Monoclinic Y2Ni8InSnAl4 from first principles

Y2Ni8InSnAl4 was derived from YNi4GaAl2 (R-3m) by replacing Ga by Sn, then replacing 50% of the Sn by In in an ordered pattern.

How was it computed?
Structure relaxed by PBEsol in a DFT program. Relaxed separately: the hybrid HSE06 and the machine-learned potential PET-OMat-S.

Computing times, on virtual CPUs of a shared AMD EPYC server
Method | k-points | One run
PBEsol | 8×5×8 | 1.8 min on 2 CPUs
r2SCAN | 8×5×8 | 2 min on 2 CPUs
HSE06 | 8×5×8 | 2.4 min on 16 CPUs
PET-OMat-S | n/a | under 1 s on 1 CPU
One run is the wall time to compute the 16-atom cell from scratch, at fixed geometry with those k-points, plus any analysis of its bands, orbitals and charges, which differs between methods.

The properties listed below are for a state with no moment on Ni. HSE06 tends to make a metal's bands too wide and its moments too large, so a GGA is often nearer to measurement. The density of states is a broadened average over interpolated bands, and can be 20% or more from the value at the Fermi level itself.

Where are the atoms?
The crystal is monoclinic (C2/m). Its primitive cell in extended XYZ format, in Å:
16
Lattice="-4.0619 0 0 0 -7.064 0.0105 2.0309 1.1646 8.4891" pbc="T T T"
Al 0 -0.021 6.295
Al -2.031 -3.541 6.35
Al 0 -2.347 2.199
Al -2.031 -5.89 2.155
Ni 0 0.017 2.915
Ni -2.031 -3.545 2.947
Ni 0 -2.384 5.58
Ni -2.031 -5.887 5.558
Ni -2.031 -1.178 1.737
Ni 0 -4.7 1.755
Ni -2.031 -1.189 6.757
Ni 0 -4.731 6.749
In -2.031 -1.184 4.247
Sn 0 -4.716 4.252
Y -2.031 1.157 8.482
Y -2.031 -3.524 0.013

What does the calculation predict?
Property | PBEsol | HSE06 | PET-OMat-S
Formation energy (eV/atom) | −0.419 | −0.447 | −0.415
Volume per atom (Å³) | 15.23 | 15.40 | 15.74
Bulk modulus (GPa) | 101 | n/a | 90
Density of states within 0.4 eV of E_F (states/eV per atom) | 0.63 | 0.47 | n/a
Shear modulus (GPa) | 45 | n/a | 37
Debye temperature from elasticity (K) | 347 | n/a | 316

It has no band gap in PBEsol. It has none in HSE06 either.

What is known of its stability?
At 0 K, PBEsol finds no imaginary vibration at the zone centre.